Relaxed structures: BiNbO4

In BiNbO4, one Nb atom in 4 (site 2 of 2) was replaced by Ce or Gd. All runs used one cell of 24 atoms, in which the atoms and the lattice relaxed.

BiNbO4 (P-1), relaxed in PBEsol (our DFT code):
{"group": "P-1", "cell": {"a": 5.518, "b": 7.638, "c": 7.85, "alpha": 101.76, "beta": 90.08, "gamma": 92.85}, "sites": [["Bi", "2i", 0.2122, 0.1683, 0.8791], ["Bi", "2i", 0.266, 0.1219, 0.3787], ["Nb", "2i", 0.2537, 0.6747, 0.8203], ["Nb", "2i", 0.2782, 0.654, 0.3197], ["O", "2i", 0.0399, 0.8433, 0.36], ["O", "2i", 0.0555, 0.8922, 0.8242], ["O", "2i", 0.0645, 0.4513, 0.2866], ["O", "2i", 0.1918, 0.6695, 0.052], ["O", "2i", 0.3512, 0.6776, 0.5552], ["O", "2i", 0.4181, 0.4462, 0.7779], ["O", "2i", 0.4615, 0.1709, 0.1344], ["O", "2i", 0.4913, 0.1058, 0.6761]]}

BiNbO4 (P-1), relaxed in LC-ωPBE (our DFT code):
{"group": "P-1", "cell": {"a": 5.515, "b": 7.588, "c": 8.047, "alpha": 102.7, "beta": 90.39, "gamma": 92.94}, "sites": [["Bi", "2i", 0.2217, 0.1647, 0.8671], ["Bi", "2i", 0.2617, 0.122, 0.3662], ["Nb", "2i", 0.257, 0.6756, 0.8234], ["Nb", "2i", 0.2774, 0.6569, 0.3229], ["O", "2i", 0.0388, 0.8472, 0.3433], ["O", "2i", 0.0604, 0.8952, 0.8228], ["O", "2i", 0.0625, 0.4562, 0.2745], ["O", "2i", 0.2167, 0.6721, 0.0439], ["O", "2i", 0.3285, 0.6826, 0.5487], ["O", "2i", 0.4211, 0.4487, 0.7623], ["O", "2i", 0.4596, 0.1685, 0.1461], ["O", "2i", 0.4965, 0.1017, 0.6788]]}

Ce substituting for Nb (site 2 of 2) in BiNbO4 (P-1), 1 in 4, spin-polarized, relaxed in PBEsol (our DFT code):
24
Lattice="5.4703 -0.1976 0.0906 0.1089 7.6971 -0.3436 0.07 1.3994 7.711" pbc="T T T"
O 4.586 2.409 0.459
O 3.028 6.362 0.572
Bi 1.197 1.401 0.961
O 0.443 7.11 1.104
Nb 1.455 5.378 1.172
O 2.343 3.634 1.455
O 5.176 4.512 2.192
O 2.775 1.266 2.515
Nb 3.976 3.068 2.491
Bi 4.147 7.197 2.693
O 5.312 1.707 2.906
O 2.2 5.88 2.956
O 3.333 3.397 4.223
O 0.2 7.322 4.526
Bi 1.452 1.78 4.811
O 2.963 7.706 4.945
Ce 1.682 5.72 5.017
O 0.39 3.982 5.206
O 3.614 5.341 6.142
Nb 4.243 3.518 6.384
O 5.283 1.707 6.524
Bi 4.473 7.45 6.505
O 2.63 2.556 6.635
O 0.889 6.382 7.099

Ce substituting for Nb (site 2 of 2) in BiNbO4 (P-1), 1 in 4, spin-polarized, relaxed in r2SCAN (VASP):
24
Lattice="5.4919 -0.1932 0.0956 0.1164 7.725 -0.3498 0.0775 1.4011 7.7758" pbc="T T T"
O 4.604 2.414 0.458
O 3.061 6.382 0.589
Bi 1.214 1.399 0.998
O 0.464 7.145 1.113
Nb 1.457 5.382 1.174
O 2.367 3.669 1.48
O 5.204 4.54 2.204
O 2.82 1.262 2.516
Nb 4.01 3.078 2.52
Bi 4.154 7.192 2.668
O 5.367 1.744 2.913
O 2.2 5.929 2.971
O 3.36 3.42 4.232
O 0.19 7.327 4.591
Bi 1.455 1.784 4.887
Ce 1.692 5.738 5.044
O 2.955 7.736 5.025
O 0.4 3.997 5.27
O 3.634 5.357 6.197
Nb 4.27 3.54 6.456
Bi 4.485 7.475 6.543
O 5.301 1.7 6.574
O 2.653 2.58 6.663
O 0.911 6.405 7.171

Gd substituting for Nb (site 2 of 2) in BiNbO4 (P-1), 1 in 4, spin-polarized, relaxed in PBEsol (our DFT code):
24
Lattice="5.4474 -0.1944 0.1501 0.1127 7.6756 -0.3215 0.1553 1.4156 7.6765" pbc="T T T"
O 3.157 6.237 0.428
O 4.566 2.371 0.544
Bi 1.224 1.481 1.004
O 0.566 7.144 1.146
Nb 1.495 5.435 1.2
O 2.364 3.648 1.45
O 5.223 4.494 2.223
Nb 3.955 3.111 2.545
O 2.774 1.319 2.588
Bi 4.207 7.248 2.814
O 2.248 5.923 2.888
O 5.28 1.737 3.025
O 3.279 3.516 4.251
O 0.252 7.263 4.496
Bi 1.475 1.778 4.836
Gd 1.782 5.619 5.003
O 3.079 7.669 4.953
O 0.414 3.886 5.232
O 3.67 5.355 6.238
Nb 4.283 3.518 6.444
Bi 4.552 7.343 6.448
O 5.252 1.599 6.614
O 2.653 2.57 6.647
O 0.835 6.498 7.044

Gd substituting for Nb (site 2 of 2) in BiNbO4 (P-1), 1 in 4, spin-polarized, relaxed in r2SCAN (VASP):
24
Lattice="5.472 -0.1912 0.1597 0.1176 7.6984 -0.3096 0.1695 1.4339 7.7322" pbc="T T T"
O 3.167 6.254 0.414
O 4.583 2.357 0.558
Bi 1.244 1.488 1.046
Nb 1.517 5.465 1.219
O 0.584 7.176 1.174
O 2.394 3.679 1.473
O 5.256 4.505 2.246
O 2.794 1.329 2.617
Nb 3.981 3.136 2.573
O 2.257 5.955 2.905
Bi 4.242 7.295 2.871
O 5.309 1.747 3.053
O 3.3 3.547 4.266
O 0.252 7.282 4.547
Bi 1.489 1.801 4.902
Gd 1.804 5.644 5.043
O 3.111 7.705 5.012
O 0.424 3.907 5.287
O 3.705 5.376 6.298
Nb 4.318 3.538 6.519
Bi 4.586 7.364 6.507
O 5.275 1.596 6.664
O 2.677 2.605 6.684
O 0.842 6.542 7.11

Gd substituting for Nb (site 2 of 2) in BiNbO4 (P-1), 1 in 4, spin-polarized, relaxed in LC-ωPBE (our DFT code):
24
Lattice="5.4776 -0.2105 0.177 0.0865 7.6854 -0.2112 0.1931 1.5277 7.7041" pbc="T T T"
O 3.129 6.157 0.401
O 4.496 2.287 0.565
Bi 1.249 1.547 1.141
Nb 1.524 5.531 1.311
O 0.635 7.22 1.264
O 2.42 3.722 1.549
O 5.275 4.431 2.251
O 2.779 1.359 2.634
Nb 3.959 3.158 2.579
O 2.193 5.949 2.973
Bi 4.259 7.404 3.04
O 5.288 1.7 3.057
O 3.38 3.534 4.288
O 0.226 7.349 4.614
Bi 1.495 1.925 4.984
Gd 1.784 5.75 5.139
O 3.155 7.754 5.074
O 0.475 3.959 5.352
O 3.753 5.414 6.285
Nb 4.322 3.56 6.526
O 5.236 1.606 6.628
Bi 4.585 7.377 6.551
O 2.68 2.655 6.686
O 0.789 6.685 7.145

Gd substituting for Nb (site 2 of 2) in BiNbO4 (P-1), 1 in 4, spin-polarized, relaxed in HSE06 (our DFT code):
24
Lattice="5.4711 -0.2034 0.1754 0.0983 7.7102 -0.2498 0.19 1.4961 7.7542" pbc="T T T"
O 3.131 6.198 0.406
O 4.55 2.32 0.565
Bi 1.241 1.524 1.13
Nb 1.514 5.514 1.288
O 0.607 7.211 1.26
O 2.408 3.705 1.523
O 5.271 4.459 2.256
O 2.791 1.357 2.649
Nb 3.958 3.154 2.588
O 2.23 5.957 2.96
Bi 4.252 7.389 3.006
O 5.296 1.724 3.069
O 3.342 3.546 4.286
O 0.238 7.338 4.614
Bi 1.503 1.898 4.99
Gd 1.796 5.728 5.118
O 3.132 7.757 5.082
O 0.458 3.954 5.352
O 3.734 5.405 6.314
Nb 4.329 3.569 6.569
Bi 4.586 7.391 6.57
O 5.248 1.611 6.675
O 2.682 2.667 6.717
O 0.818 6.658 7.171
